Relaxed structures: Hf5ZrN6

The amount of W in Hf5ZrN6 was varied, by putting it in place of one Hf atom (site 3 of 3) in cells of 36 and 12 atoms. In each cell the atoms and the lattice relaxed.

Hf5ZrN6 (P-6m2), relaxed in rSCAN (VASP):
{"group": "P-6m2", "cell": {"a": 3.138, "c": 16.272}, "sites": [["Hf", "1c", "1/3", "2/3", 0], ["Hf", "2g", 0, 0, 0.1662], ["Hf", "2h", "1/3", "2/3", 0.3323], ["N", "2i", "2/3", "1/3", 0.083], ["N", "2i", "2/3", "1/3", 0.2489], ["N", "2i", "2/3", "1/3", 0.4142], ["Zr", "1b", 0, 0, 0.5]]}

W substituting for Hf (site 3 of 3) in Hf5ZrN6 (P-6m2), 6.67% W, relaxed in PBE (Quantum ESPRESSO):
{"group": "P31m", "cell": {"a": 5.445, "c": 16.416}, "sites": [["Hf", "1a", 0, 0, 0], ["Hf", "1a", 0, 0, 0.6674], ["Hf", "2b", "1/3", "2/3", 0.0004], ["Hf", "2b", "1/3", "2/3", 0.3326], ["Hf", "2b", "1/3", "2/3", 0.6669], ["Hf", "3c", 0, 0.6667, 0.8337], ["Hf", "3c", 0, 0.6679, 0.1657], ["N", "3c", 0, 0.3269, 0.2501], ["N", "3c", 0, 0.3276, 0.4134], ["N", "3c", 0, 0.3331, 0.9172], ["N", "3c", 0, 0.3333, 0.7509], ["N", "3c", 0, 0.3337, 0.5854], ["N", "3c", 0, 0.334, 0.0832], ["W", "1a", 0, 0, 0.3327], ["Zr", "3c", 0, 0.668, 0.5005]]}

W substituting for Hf (site 3 of 3) in Hf5ZrN6 (P-6m2), 20% W, relaxed in PBE (Quantum ESPRESSO):
12
Lattice="3.1063 0 0 -1.5531 2.6901 0 0 0 16.5602" pbc="T T T"
N 1.553 0.897 1.368
Hf 0 0 2.7
N 1.553 0.897 4.218
W 0 1.793 5.509
N 1.553 0.897 6.76
Zr 0 0 8.327
N 1.553 0.897 9.706
Hf 0 1.793 11.062
N 1.553 0.897 12.437
Hf 0 0 13.805
N 1.553 0.897 15.191
Hf 0 1.793 16.557

W substituting for Hf (site 3 of 3) in Hf5ZrN6 (P-6m2), 20% W, relaxed in rSCAN (VASP):
12
Lattice="3.0842 0 0 -1.5421 2.671 0 0 0 16.4663" pbc="T T T"
N 1.542 0.89 1.35
Hf 0 0 2.673
N 1.542 0.89 4.174
W 0 1.781 5.47
N 1.542 0.89 6.723
Zr 0 0 8.288
N 1.542 0.89 9.671
Hf 0 1.781 11.011
N 1.542 0.89 12.373
Hf 0 0 13.73
N 1.542 0.89 15.108
Hf 0 1.781 16.461
